Crystal record: Rb5AuI4 (I4/mmm)

This crystal was built from Cs5AuBr4 (I4/mmm) by replacing Br by I, then replacing Cs by Rb.

r2SCAN: meta-GGA DFT (our DFT code), gave the structure
PBEsol: plane-wave DFT (our DFT code), relaxed for itself
PET-MAD-S 1.6+D3(BJ): machine-learned potential, relaxed for itself

Computing times, on virtual CPUs of a shared AMD EPYC server
Method | k-points | One run
r2SCAN (our DFT code) | 4×4×4 | 67 s on 1 CPU
PBEsol (our DFT code) | 4×4×4 | 30 s on 1 CPU
r2SCAN+D3(BJ) (our DFT code) | 4×4×4 | 33 s on 1 CPU
TASK (VASP) | 4×4×4 | not given
HISS (our DFT code) | 3×3×3 | 64 s on 2 CPUs
HSE06 (our DFT code) | 3×3×3 | 54 s on 2 CPUs
PET-MAD-S 1.6+D3(BJ) | n/a | under 1 s on 1 CPU
One run is the wall time to compute the 10-atom cell from scratch, at fixed geometry with those k-points, plus any analysis of its bands, orbitals and charges, which differs between methods.

Spin-orbit coupling is left out of the properties listed below, though the crystal holds I. The formation energy's elemental references include the I2 molecule.

data_Rb5AuI4
_symmetry_space_group_name_H-M 'I4/mmm'
_symmetry_Int_Tables_number 139
_cell_length_a 5.188
_cell_length_b 5.188
_cell_length_c 36.592
_cell_angle_alpha 90
_cell_angle_beta 90
_cell_angle_gamma 90
loop_
_atom_site_label
_atom_site_fract_x
_atom_site_fract_y
_atom_site_fract_z
I1 0 0 0.0991
I2 0 0 0.3012
Rb1 0 0 0
Rb2 0 0 0.1999
Rb3 0 0 0.4032
Au1 0 0 0.5

Band gap (eV): r2SCAN gives 3.35, PBEsol gives 3.00
Formation energy (eV/atom): r2SCAN gives −1.524, PBEsol gives −1.321, PET-MAD-S 1.6+D3(BJ) gives −1.569
Volume per atom (Å³): r2SCAN gives 49.24, PBEsol gives 47.20, PET-MAD-S 1.6+D3(BJ) gives 47.36
Bulk modulus (GPa): PBEsol gives 11, PET-MAD-S 1.6+D3(BJ) gives 11

In r2SCAN the gap is direct; the valence edge is mainly Au s. TASK in the program VASP disagrees on the band gap, giving 5.11 eV. Local-orbital LDA in the program SIESTA disagrees on the volume per atom, giving 43.18 Å³.

At 0 K, r2SCAN finds a vibration that is very soft or unstable, though local-orbital LDA in the program SIESTA finds no imaginary vibration at the zone centre.